Relaxed structures: TaAsP

Films of TaAsP were cut with (100) or (110) faces. Each has the bulk's composition, and bare surfaces. Indices refer to the conventional cell of the ordered crystal (C2/m). The in-plane lattice was held at the bulk's, and all atoms relaxed.

The (100) surface of TaAsP (C2/m), 12.1 Å film, relaxed in r2SCAN (VASP):
18
Lattice="7.6967 0 0 0 3.3432 0 0 0 23.5223" pbc="T T F"
P 1.002 1.672 6.499
As 4.287 0 6.77
Ta 7.104 0 7.163
Ta 2.933 1.672 8.486
As 5.56 1.672 8.553
P 1.026 0 9.078
P 3.384 0 10.479
As 6.434 1.672 10.902
Ta 1.428 1.672 11.02
Ta 5.11 0 12.502
As 0.104 0 12.62
P 3.154 1.672 13.043
P 5.512 1.672 14.445
As 0.978 0 14.97
Ta 3.605 0 15.036
Ta 7.131 1.672 16.359
As 2.251 1.672 16.752
P 5.536 0 17.023

The (100) surface of TaAsP (C2/m), 12.1 Å film, relaxed in PBE (Quantum ESPRESSO):
18
Lattice="7.7261 0 0 0 3.341 0 0 0 23.5223" pbc="T T F"
P 1.058 1.671 6.543
As 4.3 0 6.702
Ta 7.108 0 7.119
Ta 2.948 1.671 8.463
As 5.595 1.671 8.523
P 1.031 0 9.036
P 3.41 0 10.474
As 6.466 1.671 10.896
Ta 1.445 1.671 11.014
Ta 5.118 0 12.508
As 0.097 0 12.626
P 3.153 1.671 13.049
P 5.532 1.671 14.486
As 0.968 0 14.999
Ta 3.615 0 15.059
Ta 7.181 1.671 16.403
As 2.263 1.671 16.821
P 5.505 0 16.979

The (110) surface of TaAsP (C2/m), 12.3 Å film, relaxed in r2SCAN (VASP):
24
Lattice="4.8416 0.0042 0 -1.3833 6.8718 0 0 0 24.7558" pbc="T T F"
P 0.442 0.998 6.679
As -0.79 4.085 7.019
Ta 2.978 1.761 7.358
As 1.605 3.891 8.037
Ta 3.034 6.232 8.352
P 2.001 0.084 8.997
P 4.28 1.636 9.62
Ta 1.882 2.375 10.337
As 3.21 4.689 10.403
As 0.559 4.479 11.285
Ta 1.851 6.823 11.326
P 0.838 0.698 12.07
P 3.148 2.176 12.685
Ta 0.751 2.923 13.429
As 2.043 5.267 13.47
Ta 2.104 0.499 14.418
As -0.607 5.058 14.352
P 4.547 1.243 15.136
P 1.985 2.79 15.758
Ta -0.432 3.514 16.403
As 0.997 5.855 16.718
Ta 1.008 1.114 17.398
As 3.393 5.661 17.737
P 3.543 1.876 18.077

The (110) surface of TaAsP (C2/m), 12.3 Å film, relaxed in PBE (Quantum ESPRESSO):
24
Lattice="4.869 -0.0005 0 -1.3978 6.903 0 0 0 24.7558" pbc="T T F"
P 0.441 1.051 6.691
As -0.835 4.126 6.994
Ta 2.968 1.773 7.354
As 1.582 3.92 8.037
Ta 3.028 6.28 8.345
P 1.995 0.081 8.998
P 4.295 1.658 9.62
Ta 1.881 2.38 10.338
As 3.204 4.706 10.39
As 0.556 4.503 11.286
Ta 1.852 6.862 11.325
P 0.837 0.689 12.071
P 3.169 2.194 12.685
Ta 0.756 2.924 13.431
As 2.051 5.282 13.47
Ta 2.124 0.503 14.418
As -0.596 5.079 14.366
P 4.579 1.224 15.136
P 2.011 2.801 15.758
Ta -0.421 3.506 16.411
As 1.026 5.866 16.719
Ta 1.038 1.11 17.402
As 3.442 5.66 17.762
P 3.564 1.831 18.065
